Crystal record: K2LaBiSe4 (P2/m)

This crystal was derived from Rb2LaBiSe4 (P2/m) by replacing Rb by K.

How was it computed?
r2SCAN: meta-GGA DFT (our DFT code), gave the structure
G0W0@HSE06: many-body GW (VASP), at the r2SCAN geometry
PBEsol: plane-wave DFT (our DFT code), relaxed for itself

Computing times, on virtual CPUs of a shared AMD EPYC server
Method | k-points | One run
r2SCAN (our DFT code) | 4×6×4 | 76 s on 1 CPU
PBEsol (our DFT code) | 4×6×4 | 41 s on 1 CPU
HSE06 (our DFT code) | 2×4×2 | 76 s on 1 CPU
G0W0@HSE06 (VASP) | 2×4×2 | not given
evGW0@r2SCAN (VASP) | 2×4×2 | not given
One run is the wall time to compute the 8-atom cell from scratch, at fixed geometry with those k-points, plus any analysis of its bands, orbitals and charges, which differs between methods.

The G0W0@HSE06 gap is rough, as its basis and k-mesh aren't fully converged. Spin-orbit coupling is left out of the properties listed below, though the crystal holds Bi.

Where are the atoms?
Monoclinic, P2/m (No. 10), with a = 7.551 Å, b = 4.367 Å, c = 8.051 Å, β = 108.3°
Se 2m (0.242, 0, 0.714), 2n (0.266, 1/2, 0.286)
K 1a (0, 0, 0), 1e (1/2, 1/2, 0)
La 1f (0, 1/2, 1/2)
Bi 1g (1/2, 0, 1/2)

K has 6 Se at 3.31 to 3.36 Å; La has 6 Se at 3.02 to 3.03 Å; Bi has 6 Se at 2.98 to 2.99 Å.

What is known of its stability?
At 0 K, r2SCAN finds no imaginary vibration at the zone centre.

What does the calculation predict?
Property | Method and value
Band gap (eV) | r2SCAN gives 2.14, G0W0@HSE06 gives 2.85, PBEsol gives 1.82
Formation energy (eV/atom) | r2SCAN gives −1.511, PBEsol gives −1.289
Volume per atom (Å³) | r2SCAN gives 31.52, PBEsol gives 30.56
Mean static permittivity | PBEsol gives 22.2
Bulk modulus (GPa) | PBEsol gives 35
Mean electronic permittivity | r2SCAN gives 6.14, PBEsol gives 6.90

In r2SCAN the gap is indirect; the valence edge is mainly Se p. The self-consistent evGW0@r2SCAN in the program VASP gives a band gap of 2.83 eV.